Relaxed structures: RuCrCN

In RuCrCN, every Cr atom was replaced by Ti or W. Each began in the structure of RuCrCN, and the atoms and the lattice relaxed within its symmetry.

RuTiCN (P63mc), unstable to distortion according to a learned potential, relaxed in PBEsol (GPAW):
{"group": "P6_3mc", "cell": {"a": 2.902, "c": 11.062}, "sites": [["C", "2b", "1/3", "2/3", 0.1302], ["N", "2b", "1/3", "2/3", 0.3958], ["Ru", "2a", 0, 0, 0.2343], ["Ti", "2a", 0, 0, 0.4896]]}

RuTiCN (P63mc), unstable to distortion according to a learned potential, relaxed in AM05 (VASP):
{"group": "P6_3mc", "cell": {"a": 2.89, "c": 11.056}, "sites": [["C", "2b", "1/3", "2/3", 0.1302], ["N", "2b", "1/3", "2/3", 0.3946], ["Ru", "2a", 0, 0, 0.2354], ["Ti", "2a", 0, 0, 0.4898]]}

RuWCN (P63mc), unstable to distortion according to a learned potential, relaxed in AM05 (VASP):
{"group": "P6_3mc", "cell": {"a": 2.859, "c": 11.472}, "sites": [["C", "2b", "1/3", "2/3", 0.1296], ["N", "2b", "1/3", "2/3", 0.389], ["Ru", "2a", 0, 0, 0.2339], ["W", "2a", 0, 0, 0.4975]]}

RuTiCN (P63mc), held on the lattice of RuCrCN, relaxed in r2SCAN (VASP):
{"group": "P6_3mc", "cell": {"a": 2.8, "c": 10.813}, "sites": [["C", "2b", "1/3", "2/3", 0.1284], ["N", "2b", "1/3", "2/3", 0.3915], ["Ru", "2a", 0, 0, 0.239], ["Ti", "2a", 0, 0, 0.4912]]}

RuTiCN (P63mc), held on the lattice of RuCrCN, relaxed in PBEsol (GPAW):
{"group": "P6_3mc", "cell": {"a": 2.774, "c": 10.724}, "sites": [["C", "2b", "1/3", "2/3", 0.1287], ["N", "2b", "1/3", "2/3", 0.3875], ["Ru", "2a", 0, 0, 0.2417], ["Ti", "2a", 0, 0, 0.4921]]}

RuTiCN (P63mc), held on the lattice of RuCrCN, relaxed in AM05 (VASP):
{"group": "P6_3mc", "cell": {"a": 2.768, "c": 10.684}, "sites": [["C", "2b", "1/3", "2/3", 0.1286], ["N", "2b", "1/3", "2/3", 0.3866], ["Ru", "2a", 0, 0, 0.2423], ["Ti", "2a", 0, 0, 0.4925]]}
